Relaxed structures: Mg5ZnO6

In Mg5ZnO6, one Mg atom in 20 (site 3 of 3) was replaced by Na, Cu or Au. All runs used one cell of 48 atoms, in which the atoms and the lattice relaxed.

Na substituting for Mg (site 3 of 3) in Mg5ZnO6 (Cmmm), 1 in 20, relaxed in PBEsol (VASP):
{"group": "C2/m", "cell": {"a": 9.423, "b": 12.743, "c": 8.447, "beta": 116.61}, "sites": [["Mg", "2a", 0, 0, 0], ["Mg", "4g", 0, 0.3328, 0], ["Mg", "4h", 0, 0.3342, 0.5], ["Mg", "4i", 0.0034, 0.5, 0.7522], ["Mg", "8j", 0.0004, 0.1673, 0.7479], ["Mg", "8j", 0.2486, 0.1653, 0.6241], ["Mg", "8j", 0.2491, 0.1662, 0.1247], ["Na", "2c", 0, 0, 0.5], ["O", "2b", 0, 0.5, 0], ["O", "2d", 0, 0.5, 0.5], ["O", "4g", 0, 0.1677, 0], ["O", "4h", 0, 0.1754, 0.5], ["O", "4i", 0.0011, 0, 0.7631], ["O", "4i", 0.2362, 0.5, 0.3675], ["O", "4i", 0.2497, 0.5, 0.8753], ["O", "8j", 0.0016, 0.3344, 0.7519], ["O", "8j", 0.2484, 0.1665, 0.3745], ["O", "8j", 0.25, 0.1678, 0.8747], ["Zn", "4i", 0.2466, 0, 0.3766], ["Zn", "4i", 0.2477, 0, 0.8706]]}

Cu substituting for Mg (site 3 of 3) in Mg5ZnO6 (Cmmm), 1 in 20, spin-polarized, relaxed in PBEsol (VASP):
{"group": "C2/m", "cell": {"a": 9.494, "b": 12.609, "c": 8.42, "beta": 116.33}, "sites": [["Cu", "2b", 0, 0.5, 0], ["Mg", "2d", 0, 0.5, 0.5], ["Mg", "4g", 0, 0.1656, 0], ["Mg", "4h", 0, 0.1666, 0.5], ["Mg", "4i", 0.0048, 0, 0.2525], ["Mg", "8j", 0.0002, 0.3341, 0.2493], ["Mg", "8j", 0.2484, 0.1638, 0.8746], ["Mg", "8j", 0.2495, 0.334, 0.6251], ["O", "2a", 0, 0, 0], ["O", "2c", 0, 0, 0.5], ["O", "4g", 0, 0.3376, 0], ["O", "4h", 0, 0.3346, 0.5], ["O", "4i", 0.0002, 0.5, 0.7523], ["O", "4i", 0.2349, 0, 0.8679], ["O", "4i", 0.2481, 0.5, 0.6245], ["O", "8j", 0.0022, 0.1675, 0.2503], ["O", "8j", 0.2497, 0.1696, 0.1245], ["O", "8j", 0.2498, 0.1685, 0.6252], ["Zn", "4i", 0.249, 0, 0.6276], ["Zn", "4i", 0.2493, 0, 0.1216]]}

Au substituting for Mg (site 3 of 3) in Mg5ZnO6 (Cmmm), 1 in 20, spin-polarized, relaxed in PBEsol (VASP):
{"group": "C2/m", "cell": {"a": 9.598, "b": 12.659, "c": 8.452, "beta": 116.11}, "sites": [["Au", "2c", 0, 0, 0.5], ["Mg", "2a", 0, 0, 0], ["Mg", "4g", 0, 0.3341, 0], ["Mg", "4h", 0, 0.3365, 0.5], ["Mg", "4i", 0.0113, 0.5, 0.7563], ["Mg", "8j", 0.0014, 0.1677, 0.7515], ["Mg", "8j", 0.2451, 0.3358, 0.3732], ["Mg", "8j", 0.2485, 0.1661, 0.1249], ["O", "2b", 0, 0.5, 0], ["O", "2d", 0, 0.5, 0.5], ["O", "4g", 0, 0.1668, 0], ["O", "4h", 0, 0.1734, 0.5], ["O", "4i", 0.0013, 0, 0.7605], ["O", "4i", 0.2173, 0.5, 0.3591], ["O", "4i", 0.2476, 0, 0.1243], ["O", "8j", 0.0052, 0.3325, 0.7525], ["O", "8j", 0.2478, 0.1683, 0.3751], ["O", "8j", 0.2499, 0.3319, 0.1262], ["Zn", "4i", 0.2453, 0.5, 0.1268], ["Zn", "4i", 0.2471, 0.5, 0.6196]]}
